Relaxed structures: Ag2Cu7

In Ag2Cu7, one Cu atom in 28 (next to 6 Ag and 6 Cu) was replaced by Pd, Pt or Au. All runs used one cell of 36 atoms, in which the atoms and the lattice relaxed.

Pd substituting for Cu (next to 6 Ag and 6 Cu) in Ag2Cu7 (R-3), 1 in 28, relaxed in r2SCAN:
{"group": "R-3", "cell": {"a": 9.207, "c": 19.077}, "sites": [["Ag", "6c", 0, 0, 0.3331], ["Ag", "18f", 0.0039, 0.5022, 0.3329], ["Cu", "9e", 0, 0.5, 0], ["Cu", "18f", 0.0005, 0.3372, 0.8855], ["Cu", "18f", 0.0018, 0.836, 0.8844], ["Cu", "18f", 0.0047, 0.833, 0.2186], ["Cu", "18f", 0.0061, 0.1708, 0.4483], ["Pd", "3a", 0, 0, 0]]}

Pd substituting for Cu (next to 6 Ag and 6 Cu) in Ag2Cu7 (R-3), 1 in 28, relaxed in PBEsol:
{"group": "R-3", "cell": {"a": 9.153, "c": 18.963}, "sites": [["Ag", "6c", 0, 0, 0.3332], ["Ag", "18f", 0.0038, 0.5021, 0.333], ["Cu", "9e", 0, 0.5, 0], ["Cu", "18f", 0.0003, 0.3367, 0.8857], ["Cu", "18f", 0.0015, 0.8356, 0.8847], ["Cu", "18f", 0.0044, 0.8333, 0.2188], ["Cu", "18f", 0.0056, 0.1705, 0.4481], ["Pd", "3a", 0, 0, 0]]}

Pt substituting for Cu (next to 6 Ag and 6 Cu) in Ag2Cu7 (R-3), 1 in 28, relaxed in r2SCAN:
{"group": "R-3", "cell": {"a": 9.225, "c": 19.043}, "sites": [["Ag", "6c", 0, 0, 0.3329], ["Ag", "18f", 0.005, 0.5024, 0.3328], ["Cu", "9e", 0, 0.5, 0], ["Cu", "18f", 0.0012, 0.3389, 0.8851], ["Cu", "18f", 0.0018, 0.8365, 0.885], ["Cu", "18f", 0.0045, 0.8329, 0.2183], ["Cu", "18f", 0.0063, 0.1706, 0.4482], ["Pt", "3a", 0, 0, 0]]}

Pt substituting for Cu (next to 6 Ag and 6 Cu) in Ag2Cu7 (R-3), 1 in 28, relaxed in PBEsol:
{"group": "R-3", "cell": {"a": 9.171, "c": 18.937}, "sites": [["Ag", "6c", 0, 0, 0.3331], ["Ag", "18f", 0.0048, 0.5024, 0.3329], ["Cu", "9e", 0, 0.5, 0], ["Cu", "18f", 0.0009, 0.3381, 0.8854], ["Cu", "18f", 0.0016, 0.8359, 0.8851], ["Cu", "18f", 0.0043, 0.8332, 0.2186], ["Cu", "18f", 0.0058, 0.1704, 0.448], ["Pt", "3a", 0, 0, 0]]}

Au substituting for Cu (next to 6 Ag and 6 Cu) in Ag2Cu7 (R-3), 1 in 28, relaxed in r2SCAN:
{"group": "R-3", "cell": {"a": 9.229, "c": 19.127}, "sites": [["Ag", "6c", 0, 0, 0.3332], ["Ag", "18f", 0.006, 0.5035, 0.3328], ["Au", "3a", 0, 0, 0], ["Cu", "9e", 0, 0.5, 0], ["Cu", "18f", 0.0002, 0.663, 0.1146], ["Cu", "18f", 0.0022, 0.8345, 0.8836], ["Cu", "18f", 0.0051, 0.8334, 0.2187], ["Cu", "18f", 0.0067, 0.1708, 0.4484]]}

Au substituting for Cu (next to 6 Ag and 6 Cu) in Ag2Cu7 (R-3), 1 in 28, relaxed in PBEsol:
{"group": "R-3", "cell": {"a": 9.17, "c": 19.023}, "sites": [["Ag", "6c", 0, 0, 0.3334], ["Ag", "18f", 0.0057, 0.5033, 0.3329], ["Au", "3a", 0, 0, 0], ["Cu", "9e", 0, 0.5, 0], ["Cu", "18f", 0.0003, 0.6636, 0.1143], ["Cu", "18f", 0.002, 0.8341, 0.884], ["Cu", "18f", 0.0048, 0.8337, 0.2189], ["Cu", "18f", 0.0063, 0.1706, 0.4481]]}
